Relaxed structures: Y5Ge3

In Y5Ge3, one Ge atom in 12 was replaced by Pd, Ag or Pt. All runs used one cell of 32 atoms, in which the atoms and the lattice relaxed.

Pd substituting for Ge in Y5Ge3 (P63/mcm), 1 in 12, relaxed in r2SCAN:
{"group": "Amm2", "cell": {"a": 12.896, "b": 14.817, "c": 8.443}, "sites": [["Ge", "2a", 0, 0, 0.6054], ["Ge", "4c", 0.2548, 0, 0.3954], ["Ge", "4d", 0, 0.1957, 0.1966], ["Ge", "4e", 0.5, 0.1948, 0.1968], ["Ge", "8f", 0.2473, 0.1967, 0.8038], ["Pd", "2b", 0.5, 0, 0.5999], ["Y", "2a", 0, 0, 0.2423], ["Y", "2b", 0.5, 0, 0.2564], ["Y", "4c", 0.2482, 0, 0.7513], ["Y", "4d", 0, 0.1219, 0.8772], ["Y", "4e", 0.5, 0.1202, 0.8747], ["Y", "8f", 0.1241, 0.1666, 0.4995], ["Y", "8f", 0.2494, 0.121, 0.1212], ["Y", "8f", 0.3741, 0.1705, 0.5036]]}

Pd substituting for Ge in Y5Ge3 (P63/mcm), 1 in 12, relaxed in PBEsol:
{"group": "Amm2", "cell": {"a": 12.659, "b": 14.673, "c": 8.374}, "sites": [["Ge", "2a", 0, 0, 0.6045], ["Ge", "4c", 0.2542, 0, 0.3961], ["Ge", "4d", 0, 0.1964, 0.197], ["Ge", "4e", 0.5, 0.1956, 0.1975], ["Ge", "8f", 0.2476, 0.1973, 0.8035], ["Pd", "2b", 0.5, 0, 0.5992], ["Y", "2a", 0, 0, 0.2418], ["Y", "2b", 0.5, 0, 0.2528], ["Y", "4c", 0.2483, 0, 0.7522], ["Y", "4d", 0, 0.1218, 0.8773], ["Y", "4e", 0.5, 0.1204, 0.8754], ["Y", "8f", 0.1245, 0.1666, 0.4996], ["Y", "8f", 0.2498, 0.121, 0.1211], ["Y", "8f", 0.3739, 0.17, 0.5035]]}

Pd substituting for Ge in Y5Ge3 (P63/mcm), 1 in 12, relaxed in HSE06:
{"group": "Amm2", "cell": {"a": 12.876, "b": 14.829, "c": 8.434}, "sites": [["Ge", "2a", 0, 0, 0.6049], ["Ge", "4c", 0.2548, 0, 0.3964], ["Ge", "4d", 0, 0.196, 0.1969], ["Ge", "4e", 0.5, 0.1951, 0.1974], ["Ge", "8f", 0.247, 0.1971, 0.8034], ["Pd", "2b", 0.5, 0, 0.5982], ["Y", "2a", 0, 0, 0.2417], ["Y", "2b", 0.5, 0, 0.258], ["Y", "4c", 0.2479, 0, 0.7515], ["Y", "4d", 0, 0.1218, 0.8774], ["Y", "4e", 0.5, 0.12, 0.8751], ["Y", "8f", 0.1238, 0.1665, 0.4995], ["Y", "8f", 0.2492, 0.1205, 0.1206], ["Y", "8f", 0.3739, 0.1713, 0.5034]]}

Ag substituting for Ge in Y5Ge3 (P63/mcm), 1 in 12, relaxed in r2SCAN:
{"group": "Amm2", "cell": {"a": 12.921, "b": 14.817, "c": 8.481}, "sites": [["Ag", "2b", 0.5, 0, 0.6], ["Ge", "2a", 0, 0, 0.6061], ["Ge", "4c", 0.2542, 0, 0.3951], ["Ge", "4d", 0, 0.1958, 0.1965], ["Ge", "4e", 0.5, 0.1958, 0.1974], ["Ge", "8f", 0.2475, 0.1963, 0.8038], ["Y", "2a", 0, 0, 0.2426], ["Y", "2b", 0.5, 0, 0.2445], ["Y", "4c", 0.2469, 0, 0.7538], ["Y", "4d", 0, 0.122, 0.8775], ["Y", "4e", 0.5, 0.1222, 0.8792], ["Y", "8f", 0.1241, 0.1663, 0.4997], ["Y", "8f", 0.2482, 0.1213, 0.1217], ["Y", "8f", 0.3736, 0.171, 0.5018]]}

Ag substituting for Ge in Y5Ge3 (P63/mcm), 1 in 12, relaxed in PBEsol:
{"group": "Amm2", "cell": {"a": 12.682, "b": 14.687, "c": 8.405}, "sites": [["Ag", "2b", 0.5, 0, 0.5997], ["Ge", "2a", 0, 0, 0.6053], ["Ge", "4c", 0.2542, 0, 0.3957], ["Ge", "4d", 0, 0.1963, 0.1968], ["Ge", "4e", 0.5, 0.1963, 0.1985], ["Ge", "8f", 0.2475, 0.1968, 0.8033], ["Y", "2a", 0, 0, 0.2422], ["Y", "2b", 0.5, 0, 0.2431], ["Y", "4c", 0.2466, 0, 0.7538], ["Y", "4d", 0, 0.1219, 0.8775], ["Y", "4e", 0.5, 0.1224, 0.8801], ["Y", "8f", 0.1243, 0.1663, 0.4996], ["Y", "8f", 0.2485, 0.1211, 0.1215], ["Y", "8f", 0.3732, 0.1714, 0.5018]]}

Ag substituting for Ge in Y5Ge3 (P63/mcm), 1 in 12, relaxed in HSE06:
{"group": "Amm2", "cell": {"a": 12.907, "b": 14.814, "c": 8.482}, "sites": [["Ag", "2b", 0.5, 0, 0.5988], ["Ge", "2a", 0, 0, 0.6054], ["Ge", "4c", 0.254, 0, 0.396], ["Ge", "4d", 0, 0.1963, 0.197], ["Ge", "4e", 0.5, 0.1961, 0.1976], ["Ge", "8f", 0.2473, 0.1969, 0.8035], ["Y", "2a", 0, 0, 0.242], ["Y", "2b", 0.5, 0, 0.2433], ["Y", "4c", 0.2468, 0, 0.7547], ["Y", "4d", 0, 0.1216, 0.8779], ["Y", "4e", 0.5, 0.122, 0.8798], ["Y", "8f", 0.124, 0.1662, 0.4997], ["Y", "8f", 0.248, 0.121, 0.1213], ["Y", "8f", 0.3737, 0.1711, 0.5016]]}

Pt substituting for Ge in Y5Ge3 (P63/mcm), 1 in 12, relaxed in r2SCAN:
{"group": "Amm2", "cell": {"a": 12.915, "b": 14.775, "c": 8.446}, "sites": [["Ge", "2a", 0, 0, 0.6042], ["Ge", "4c", 0.2519, 0, 0.3944], ["Ge", "4d", 0, 0.1961, 0.1962], ["Ge", "4e", 0.5, 0.1952, 0.1973], ["Ge", "8f", 0.2475, 0.1971, 0.8039], ["Pt", "2b", 0.5, 0, 0.6023], ["Y", "2a", 0, 0, 0.2415], ["Y", "2b", 0.5, 0, 0.2584], ["Y", "4c", 0.2506, 0, 0.7511], ["Y", "4d", 0, 0.1216, 0.8767], ["Y", "4e", 0.5, 0.1196, 0.8744], ["Y", "8f", 0.1242, 0.1668, 0.499], ["Y", "8f", 0.2496, 0.1213, 0.1208], ["Y", "8f", 0.3749, 0.1681, 0.5045]]}

Pt substituting for Ge in Y5Ge3 (P63/mcm), 1 in 12, relaxed in PBEsol:
{"group": "Amm2", "cell": {"a": 12.67, "b": 14.647, "c": 8.375}, "sites": [["Ge", "2a", 0, 0, 0.6036], ["Ge", "4c", 0.2519, 0, 0.3951], ["Ge", "4d", 0, 0.1966, 0.1967], ["Ge", "4e", 0.5, 0.1957, 0.1976], ["Ge", "8f", 0.2477, 0.1976, 0.8037], ["Pt", "2b", 0.5, 0, 0.6016], ["Y", "2a", 0, 0, 0.2412], ["Y", "2b", 0.5, 0, 0.2556], ["Y", "4c", 0.2503, 0, 0.7517], ["Y", "4d", 0, 0.1216, 0.877], ["Y", "4e", 0.5, 0.1199, 0.8747], ["Y", "8f", 0.1244, 0.1666, 0.4994], ["Y", "8f", 0.2498, 0.1213, 0.1208], ["Y", "8f", 0.3746, 0.1681, 0.5042]]}

Pt substituting for Ge in Y5Ge3 (P63/mcm), 1 in 12, relaxed in HSE06:
{"group": "Amm2", "cell": {"a": 12.912, "b": 14.782, "c": 8.431}, "sites": [["Ge", "2a", 0, 0, 0.603], ["Ge", "4c", 0.2517, 0, 0.3953], ["Ge", "4d", 0, 0.1966, 0.1963], ["Ge", "4e", 0.5, 0.1951, 0.1983], ["Ge", "8f", 0.2469, 0.1978, 0.8033], ["Pt", "2b", 0.5, 0, 0.6025], ["Y", "2a", 0, 0, 0.24], ["Y", "2b", 0.5, 0, 0.2625], ["Y", "4c", 0.2509, 0, 0.7511], ["Y", "4d", 0, 0.1215, 0.8766], ["Y", "4e", 0.5, 0.1192, 0.8739], ["Y", "8f", 0.1238, 0.1664, 0.4987], ["Y", "8f", 0.2494, 0.1206, 0.1203], ["Y", "8f", 0.3747, 0.169, 0.5049]]}
